Computed properties of TaVNbN3 (P3)

TaVNbN3 was built from Ta2NbN3 (P-62m; itself made from TaN by substitution) by replacing 50% of the Ta by V in an ordered pattern.

PBEsol: plane-wave DFT (VASP), gave the structure
PET-OMat-S: machine-learned potential, relaxed for itself
TPSS: meta-GGA DFT (VASP), relaxed for itself

Computing times, on virtual CPUs of a shared server
Method | k-points | One run
PBEsol (VASP) | 7×7×5 | 3.7 min on 1 CPU
TPSS (VASP) | 7×7×5 | 3 min on 4 CPUs
PET-OMat-S | n/a | under 1 s on 1 CPU
One run is the wall time to compute the 12-atom cell from scratch, at fixed geometry with those k-points, plus any analysis of its bands, orbitals and charges, which differs between methods.

The density of states is a broadened average over interpolated bands, and can be 20% or more from the value at the Fermi level itself.

The crystal is trigonal (P3). Its primitive cell in extended XYZ format, in Å:
12
Lattice="0 2.5461 -4.41 0 2.5461 4.41 5.666 0 0" pbc="T T T"
N 4.215 3.49 2.736
N 4.215 3.171 0.019
N 4.215 0.977 1.654
N 1.45 3.53 2.666
N 1.45 3.09 0.02
N 1.45 1.018 1.724
Nb 5.646 2.546 1.47
Nb 5.656 2.546 -1.47
V 4.243 0 0
V 2.842 2.546 1.47
Ta 1.432 0 0
Ta 2.849 2.546 -1.47

At 0 K, PET-OMat-S finds no imaginary vibration in a supercell of 48 atoms. Its PBEsol energy of mixing from Ta2NbN3 and V2NbN3 in the P-62m structure is +17 meV/atom.

Method | Formation energy (eV/atom) | Volume per atom (Å³) | Bulk modulus (GPa) | Density of states within 0.4 eV of E_F (states/eV per atom)
PBEsol | −1.294 | 10.60 | n/a | 0.21
PET-OMat-S | −1.072 | 10.98 | 286 | n/a
TPSS | n/a | 10.99 | n/a | 0.22

It has no band gap in PBEsol.